Crystal record: Mg4CuAg3Al4 (P2/m)

This crystal was modelled from MgCuAl (Imma) by replacing 75% of the Cu by Ag in an ordered pattern.

The DFT code relaxed the cell in r2SCAN, with the DFT code's soft PAW datasets, plane waves to 500 eV, Gaussian smearing of 0.1 eV. A copy was also relaxed with PBEsol and the machine-learned potential SevenNet-0.

Computing times, on virtual CPUs of a shared AMD EPYC server
Method | k-points | One run
r2SCAN | 6×6×4 | 2.3 min on 1 CPU
PBEsol | 6×6×4 | 89 s on 1 CPU
r2SCAN+rVV10 | 6×6×4 | 1.7 min on 1 CPU
SevenNet-0 | n/a | under 1 s on 1 CPU
One run is the wall time to compute the 12-atom cell from scratch, at fixed geometry with those k-points, plus any analysis of its bands, orbitals and charges, which differs between methods.

The density of states is a broadened average over interpolated bands, and can be 20% or more from the value at the Fermi level itself.

The crystal is monoclinic (P2/m). Its primitive cell in POSCAR format:
Mg4CuAg3Al4
1.0
-5.4138 0 -0.0545
0 -5.2978 0
0.0742 0 7.293
Mg Al Ag Cu
4 4 3 1
Direct
0.9998 0.75 0.6256
0.4985 0.25 0.1212
0.5002 0.75 0.8744
0.0015 0.25 0.3788
0.9876 0.0016 0.9924
0.5124 0.4984 0.5076
0.9876 0.4984 0.9924
0.5124 0.0016 0.5076
0.75 0.75 0.25
0.25 0.25 0.75
0.25 0.75 0.25
0.75 0.25 0.75

Property | r2SCAN | PBEsol | SevenNet-0
Formation energy (eV/atom) | −0.153 | −0.170 | −0.175
Volume per atom (Å³) | 17.43 | 17.29 | 17.93
Bulk modulus (GPa) | n/a | 83 | 71
Density of states within 0.4 eV of E_F (states/eV per atom) | 0.24 | 0.27 | n/a
Shear modulus (GPa) | n/a | 45 | 21
Debye temperature from elasticity (K) | n/a | 394 | 277

It has no band gap in r2SCAN.

At 0 K, r2SCAN finds no imaginary vibration at the zone centre. Its r2SCAN energy of mixing from MgCuAl and MgAgAl in the Imma structure is +5 meV/atom.